Computed properties of Nb4Pd4SiGe3 (Pm)

Nb4Pd4SiGe3 was derived from NbPdSi (Pnma) by replacing 75% of the Si by Ge in an ordered pattern.

The geometry is from r2SCAN (VASP, 500 eV cutoff) under symmetry constraints. Values from PBEsol (VASP) and the machine-learned potential PET-OMat-S follow a separate relaxation.

Computing times, on virtual CPUs of a shared AMD EPYC server
Method | k-points | One run
r2SCAN (VASP) | 5×8×4 | 4.4 min on 8 CPUs
PBEsol (VASP) | 5×8×4 | 3 min on 6 CPUs
PET-OMat-S | n/a | under 1 s on 1 CPU
One run is the wall time to compute the 12-atom cell from scratch, at fixed geometry with those k-points, plus any analysis of its bands, orbitals and charges, which differs between methods.

The density of states is a broadened average over interpolated bands, and can be 20% or more from the value at the Fermi level itself. The k-mesh alone can make changes of about 3% in the density of states, so its trend here is hardly resolved.

Property | Method and value
Formation energy (eV/atom) | r2SCAN gives −0.575, PBEsol gives −0.613, PET-OMat-S gives −0.557
Volume per atom (Å³) | r2SCAN gives 15.67, PBEsol gives 15.37, PET-OMat-S gives 15.96
Bulk modulus (GPa) | PET-OMat-S gives 179
Density of states within 0.4 eV of E_F (states/eV per atom) | r2SCAN gives 0.54, PBEsol gives 0.59

It has no band gap in r2SCAN, and the states at the Fermi level are mainly Nb d and Pd d.

At 0 K, PET-OMat-S finds no imaginary vibration in a supercell of 48 atoms.

data_Nb4Pd4SiGe3
_symmetry_space_group_name_H-M 'Pm'
_symmetry_Int_Tables_number 6
_cell_length_a 6.541
_cell_length_b 3.787
_cell_length_c 7.591
_cell_angle_alpha 90
_cell_angle_beta 90.07
_cell_angle_gamma 90
loop_
_atom_site_label
_atom_site_fract_x
_atom_site_fract_y
_atom_site_fract_z
Ge1 0.7682 0 0.3667
Ge2 0.2313 0.5 0.6349
Ge3 0.7321 0.5 0.8669
Si1 0.2692 0 0.1309
Nb1 0.5267 0 0.661
Nb2 0.4699 0.5 0.337
Nb3 0.9744 0.5 0.1604
Nb4 0.031 0 0.8421
Pd1 0.6425 0 0.0627
Pd2 0.3494 0.5 0.9464
Pd3 0.8526 0.5 0.5619
Pd4 0.1528 0 0.4291